Relaxed structures: Y2Pt6Al

Biaxial strain was applied to Y2Pt6Al in the (001) plane. Positive strain is tensile. Indices refer to the conventional cell of the ordered crystal (C2/m). The atoms and the rest of the lattice relaxed, so that the only stress is the imposed one.

Y2Pt6Al (C2/m), relaxed in PBEsol (VASP):
{"group": "C2/m", "cell": {"a": 9.514, "b": 5.541, "c": 6.202, "beta": 104.06}, "sites": [["Al", "2a", 0, 0, 0], ["Pt", "4i", 0.1203, 0, 0.6912], ["Pt", "8j", 0.1333, 0.2577, 0.3108], ["Y", "4i", 0.1458, 0.5, 0.8624]]}

Y2Pt6Al (C2/m), -1.5% biaxial strain in the (001) plane, relaxed in r2SCAN (VASP):
{"group": "C2/m", "cell": {"a": 9.456, "b": 5.496, "c": 6.326, "beta": 103.86}, "sites": [["Al", "2a", 0, 0, 0], ["Pt", "4i", 0.1188, 0, 0.692], ["Pt", "8j", 0.1341, 0.2558, 0.3081], ["Y", "4i", 0.1458, 0.5, 0.8671]]}

Y2Pt6Al (C2/m), -1.5% biaxial strain in the (001) plane, relaxed in PBEsol (VASP):
{"group": "C2/m", "cell": {"a": 9.371, "b": 5.458, "c": 6.285, "beta": 103.72}, "sites": [["Al", "2a", 0, 0, 0], ["Pt", "4i", 0.1192, 0, 0.6905], ["Pt", "8j", 0.1337, 0.2562, 0.3113], ["Y", "4i", 0.1463, 0.5, 0.8669]]}

Y2Pt6Al (C2/m), -0.75% biaxial strain in the (001) plane, relaxed in r2SCAN (VASP):
{"group": "C2/m", "cell": {"a": 9.528, "b": 5.538, "c": 6.285, "beta": 104.02}, "sites": [["Al", "2a", 0, 0, 0], ["Pt", "4i", 0.1193, 0, 0.6923], ["Pt", "8j", 0.1339, 0.2565, 0.3079], ["Y", "4i", 0.1457, 0.5, 0.8651]]}

Y2Pt6Al (C2/m), -0.75% biaxial strain in the (001) plane, relaxed in PBEsol (VASP):
{"group": "C2/m", "cell": {"a": 9.442, "b": 5.499, "c": 6.244, "beta": 103.89}, "sites": [["Al", "2a", 0, 0, 0], ["Pt", "4i", 0.1197, 0, 0.6908], ["Pt", "8j", 0.1335, 0.2569, 0.311], ["Y", "4i", 0.146, 0.5, 0.8647]]}

Y2Pt6Al (C2/m), +0.75% biaxial strain in the (001) plane, relaxed in r2SCAN (VASP):
{"group": "C2/m", "cell": {"a": 9.672, "b": 5.621, "c": 6.2, "beta": 104.32}, "sites": [["Al", "2a", 0, 0, 0], ["Pt", "4i", 0.1206, 0, 0.6931], ["Pt", "8j", 0.1333, 0.2581, 0.3076], ["Y", "4i", 0.1453, 0.5, 0.8609]]}

Y2Pt6Al (C2/m), +0.75% biaxial strain in the (001) plane, relaxed in PBEsol (VASP):
{"group": "C2/m", "cell": {"a": 9.585, "b": 5.582, "c": 6.158, "beta": 104.23}, "sites": [["Al", "2a", 0, 0, 0], ["Pt", "4i", 0.121, 0, 0.6916], ["Pt", "8j", 0.133, 0.2587, 0.3106], ["Y", "4i", 0.1456, 0.5, 0.8599]]}

Y2Pt6Al (C2/m), +1.5% biaxial strain in the (001) plane, relaxed in r2SCAN (VASP):
{"group": "C2/m", "cell": {"a": 9.744, "b": 5.663, "c": 6.152, "beta": 104.46}, "sites": [["Al", "2a", 0, 0, 0], ["Pt", "4i", 0.1215, 0, 0.6936], ["Pt", "8j", 0.1329, 0.2592, 0.3075], ["Y", "4i", 0.1451, 0.5, 0.8585]]}

Y2Pt6Al (C2/m), +1.5% biaxial strain in the (001) plane, relaxed in PBEsol (VASP):
{"group": "C2/m", "cell": {"a": 9.656, "b": 5.624, "c": 6.112, "beta": 104.38}, "sites": [["Al", "2a", 0, 0, 0], ["Pt", "4i", 0.1218, 0, 0.6921], ["Pt", "8j", 0.1326, 0.2598, 0.3104], ["Y", "4i", 0.1455, 0.5, 0.8573]]}

Y2Pt6Al (C2/m), +1.5% biaxial strain in the (001) plane, other dimensions held, relaxed in r2SCAN (VASP):
{"group": "C2/m", "cell": {"a": 9.744, "b": 5.663, "c": 6.25, "beta": 104.38}, "sites": [["Al", "2a", 0, 0, 0], ["Pt", "4i", 0.1197, 0, 0.6925], ["Pt", "8j", 0.1342, 0.2579, 0.3062], ["Y", "4i", 0.1448, 0.5, 0.8612]]}

Y2Pt6Al (C2/m), +1.5% biaxial strain in the (001) plane, other dimensions held, relaxed in PBEsol (VASP):
{"group": "C2/m", "cell": {"a": 9.656, "b": 5.624, "c": 6.207, "beta": 104.27}, "sites": [["Al", "2a", 0, 0, 0], ["Pt", "4i", 0.12, 0, 0.6905], ["Pt", "8j", 0.1339, 0.2585, 0.3094], ["Y", "4i", 0.1451, 0.5, 0.8598]]}
